Computed properties of HfIrRhSn (I-4m2)

The starting structure is a calculated one from the Alexandria database (agm005184158).

Method
The geometry is from r2SCAN (our DFT code, 500 eV cutoff) under symmetry constraints. Single-point runs followed with vdW-DF-cx (Quantum ESPRESSO). Values from PBEsol (our DFT code) and the machine-learned potential PET-OMAD-S follow a separate relaxation.

Computing times, on virtual CPUs of a shared AMD EPYC server
Method | k-points | One run
r2SCAN (our DFT code) | 11×11×11 | 66 s on 1 CPU
r2SCAN (GPAW) | 11×11×11 | not given
PBEsol (our DFT code) | 11×11×11 | 46 s on 1 CPU
vdW-DF-cx (Quantum ESPRESSO) | 11×11×11 | not given
rSCAN (VASP) | 11×11×11 | not given
SCAN+rVV10 (VASP) | 11×11×11 | not given
PET-OMAD-S | n/a | under 1 s on 1 CPU
One run is the wall time to compute the 4-atom cell from scratch, at fixed geometry with those k-points, plus any analysis of its bands, orbitals and charges, which differs between methods.

The Fermi velocity is from interpolated bands, which at times puts it 10 to 20% too low. The density of states is a broadened average over interpolated bands, and can be 20% or more from the value at the Fermi level itself.

Structure
The crystal is tetragonal (I-4m2). Its primitive cell in extended XYZ format, in Å:
4
Lattice="-2.1134 2.1134 3.7579 2.1134 -2.1134 3.7579 2.1134 2.1134 -3.7579" pbc="T T T"
Rh 2.113 0 1.879
Sn 0 0 3.758
Hf 0 0 0
Ir 0 2.113 1.879

Properties
Formation energy (eV/atom): r2SCAN gives −0.774, PBEsol gives −0.733, PET-OMAD-S gives −0.731
Volume per atom (Å³): r2SCAN gives 16.78, PBEsol gives 16.53, PET-OMAD-S gives 16.54
Bulk modulus (GPa): PBEsol gives 213, PET-OMAD-S gives 200
Density of states at E_F (states/eV per atom): r2SCAN gives 0.27, PBEsol gives 0.40, vdW-DF-cx gives 0.43
Shear modulus (GPa): PBEsol gives 78, PET-OMAD-S gives 82
Debye temperature from elasticity (K): PBEsol gives 300, PET-OMAD-S gives 308
Highest phonon at Γ (cm⁻¹): PBEsol gives 194, PET-OMAD-S gives 188
Mean Fermi velocity (10⁵ m/s): r2SCAN gives 2.8, PBEsol gives 2.5, vdW-DF-cx gives 2.5

It has no band gap in r2SCAN.

Stability
At 0 K, PBEsol finds no imaginary vibration at the zone centre.